Relaxed structures: YSc5N6

One point defect at a time was put into YSc5N6: N vacancy (site 2 of 4); N vacancy (site 4 of 4); Sc vacancy (site 1 of 3). The perfect cell has 24 atoms. Its lattice was held, and the atoms relaxed.

A neutral N vacancy (site 2 of 4) in YSc5N6 (P2/m), 24-atom cell, relaxed in r2SCAN (VASP):
{"group": "C2/m", "cell": {"a": 11.224, "b": 6.476, "c": 9.714, "beta": 125.27}, "sites": [["N", "2d", 0, 0.5, 0.5], ["N", "4f", 0.25, 0.25, 0.5], ["N", "4i", 0.1755, 0, 0.178], ["N", "4i", 0.1777, 0.5, 0.1769], ["N", "8j", 0.0839, 0.2473, 0.8269], ["Sc", "4i", 0.0855, 0.5, 0.3397], ["Sc", "4i", 0.0879, 0, 0.3324], ["Sc", "4i", 0.2475, 0, 0.9939], ["Sc", "8j", 0.1687, 0.2576, 0.6696], ["Y", "4g", 0, 0.2525, 0]]}

A neutral N vacancy (site 2 of 4) in YSc5N6 (P2/m), 24-atom cell, relaxed in PBEsol (Quantum ESPRESSO):
{"group": "C2/m", "cell": {"a": 11.117, "b": 6.415, "c": 9.621, "beta": 125.27}, "sites": [["N", "2d", 0, 0.5, 0.5], ["N", "4f", 0.25, 0.25, 0.5], ["N", "4i", 0.1761, 0, 0.179], ["N", "4i", 0.1782, 0.5, 0.1774], ["N", "8j", 0.0839, 0.2472, 0.8266], ["Sc", "4i", 0.0855, 0.5, 0.3396], ["Sc", "4i", 0.0879, 0, 0.3323], ["Sc", "4i", 0.2475, 0, 0.9939], ["Sc", "8j", 0.1686, 0.2576, 0.6691], ["Y", "4g", 0, 0.2525, 0]]}

A neutral N vacancy (site 4 of 4) in YSc5N6 (P2/m), 24-atom cell, relaxed in r2SCAN (VASP):
{"group": "C2/m", "cell": {"a": 11.224, "b": 6.476, "c": 9.714, "beta": 125.27}, "sites": [["N", "2d", 0, 0.5, 0.5], ["N", "4f", 0.25, 0.25, 0.5], ["N", "4i", 0.1654, 0.5, 0.1716], ["N", "4i", 0.167, 0, 0.1739], ["N", "8j", 0.0746, 0.2483, 0.8224], ["Sc", "4g", 0, 0.2537, 0], ["Sc", "4i", 0.0856, 0.5, 0.3371], ["Sc", "4i", 0.087, 0, 0.3303], ["Sc", "8j", 0.1713, 0.2585, 0.6677], ["Y", "4i", 0.2491, 0, 0.9966]]}

A neutral N vacancy (site 4 of 4) in YSc5N6 (P2/m), 24-atom cell, relaxed in PBEsol (Quantum ESPRESSO):
{"group": "C2/m", "cell": {"a": 11.117, "b": 6.415, "c": 9.621, "beta": 125.27}, "sites": [["N", "2d", 0, 0.5, 0.5], ["N", "4f", 0.25, 0.25, 0.5], ["N", "4i", 0.1653, 0.5, 0.1719], ["N", "4i", 0.1672, 0, 0.1746], ["N", "8j", 0.0741, 0.2482, 0.8218], ["Sc", "4g", 0, 0.2537, 0], ["Sc", "4i", 0.0858, 0.5, 0.3375], ["Sc", "4i", 0.0872, 0, 0.3308], ["Sc", "8j", 0.1713, 0.2585, 0.6678], ["Y", "4i", 0.2491, 0, 0.9967]]}

A neutral Sc vacancy (site 1 of 3) in YSc5N6 (P2/m), 24-atom cell, spin-polarized, relaxed in r2SCAN (VASP):
{"group": "C2/m", "cell": {"a": 11.224, "b": 6.476, "c": 9.714, "beta": 125.27}, "sites": [["N", "4h", 0, 0.2553, 0.5], ["N", "4i", 0.0751, 0.5, 0.8276], ["N", "4i", 0.0782, 0, 0.8075], ["N", "4i", 0.2488, 0, 0.4942], ["N", "8j", 0.1772, 0.2661, 0.1853], ["Sc", "2b", 0, 0.5, 0], ["Sc", "4i", 0.1636, 0, 0.6572], ["Sc", "4i", 0.1692, 0.5, 0.6644], ["Sc", "8j", 0.0842, 0.2467, 0.3301], ["Y", "4e", 0.25, 0.25, 0]]}

A neutral Sc vacancy (site 1 of 3) in YSc5N6 (P2/m), 24-atom cell, spin-polarized, relaxed in PBEsol (Quantum ESPRESSO) (doubtful):
{"group": "C2/m", "cell": {"a": 11.117, "b": 6.415, "c": 9.621, "beta": 125.27}, "sites": [["N", "4h", 0, 0.256, 0.5], ["N", "4i", 0.0745, 0.5, 0.8268], ["N", "4i", 0.078, 0, 0.8065], ["N", "4i", 0.2487, 0, 0.4935], ["N", "8j", 0.1773, 0.2662, 0.1858], ["Sc", "2b", 0, 0.5, 0], ["Sc", "4i", 0.1637, 0, 0.6575], ["Sc", "4i", 0.1694, 0.5, 0.6649], ["Sc", "8j", 0.0843, 0.2467, 0.3305], ["Y", "4e", 0.25, 0.25, 0]]}
